ScBi3Ru2O9 (C2/m)

ScBi3Ru2O9 was modelled from ScBi3Fe2O9 (C2/m; itself made from BiFeO3 by substitution) by replacing Fe by Ru.

Our DFT code relaxed the cell in PBEsol, with our DFT code's soft PAW datasets, plane waves to 420 eV, Gaussian smearing of 0.1 eV. That geometry also served for the hybrid HSE06 (our DFT code). A copy was also relaxed with the machine-learned potential MACE-MPA-0.

Computing times, on virtual CPUs of a shared AMD EPYC server
Method | k-points | One run
PBEsol (our DFT code) | 6×6×8 | 84 s on 2 CPUs
r2SCAN (VASP) | 6×6×8 | not given
rMS-RPBEl (VASP) | 6×6×8 | not given
HISS (our DFT code) | 4×4×5 | 90 s on 6 CPUs
HSE06 (our DFT code) | 6×6×8 | 99 s on 16 CPUs
MACE-MPA-0 | n/a | under 1 s on 1 CPU
PBEsol+DMFT (w2dynamics) | 8×6×6 | not given
One run is the wall time to compute the 15-atom cell from scratch, at fixed geometry with those k-points, plus any analysis of its bands, orbitals and charges, which differs between methods. DMFT's k-points and times are for primitive cells, which can have fewer atoms, and one run covers its bands and all the iterations of its loop.

A machine-learned potential finds that this structure, once disturbed, distorts and gains at least 128 meV per atom. HSE06 tends to make a metal's bands too wide and its moments too large, so a GGA is often nearer to measurement. The density of states is a broadened average over interpolated bands, and can be 20% or more from the value at the Fermi level itself. The spins were started parallel, and another order may lie lower. A review of the runs doubts the band gap from HSE06 (our DFT code) and HISS (our DFT code), as the run may have ended in a false, metastable or unconverged electronic or spin state.

{"space_group": "C2/m (No. 12)", "abc_angstrom": [16.736, 5.762, 4.004], "angles": [90, 94.98, 90], "sites": [["O", "4i", 0.3512, 0, 0.0014], ["O", "4f", 0.25, 0.25, 0.5], ["O", "2a", 0, 0, 0], ["O", "8j", 0.0871, 0.251, 0.4694], ["Sc", "2c", 0, 0, 0.5], ["Ru", "4i", 0.3324, 0, 0.4909], ["Bi", "4i", 0.1595, 0, 0.1571], ["Bi", "2b", 0, 0.5, 0]]}

At 0 K, MACE-MPA-0 finds it unstable, with imaginary vibration at the zone centre (down to 167i cm⁻¹).

Property | Method and value
Formation energy (eV/atom) | PBEsol gives −1.308
Spin moment per atom (μB) | PBEsol gives 0.13, HSE06 gives 0.14
Volume per atom (Å³) | PBEsol gives 12.82, MACE-MPA-0 gives 13.47
Density of states within 0.4 eV of E_F (states/eV per atom) | PBEsol gives 0.44, HSE06 gives 0.09

It has no band gap in PBEsol, and the states at the Fermi level are mainly Ru d and O p. It has none in HSE06 either. Dynamical mean-field theory (PBEsol+DMFT in w2dynamics; U = 4.8 eV and J = 0.62 eV on Ru d; a static U of 8 eV on O p) describes the paramagnet at 600 K. Such results depend on U and J, and some true Mott insulators stay metals. The paramagnet is a Fermi liquid. It has a mass enhancement of 2.0 and no large unscreened d moment.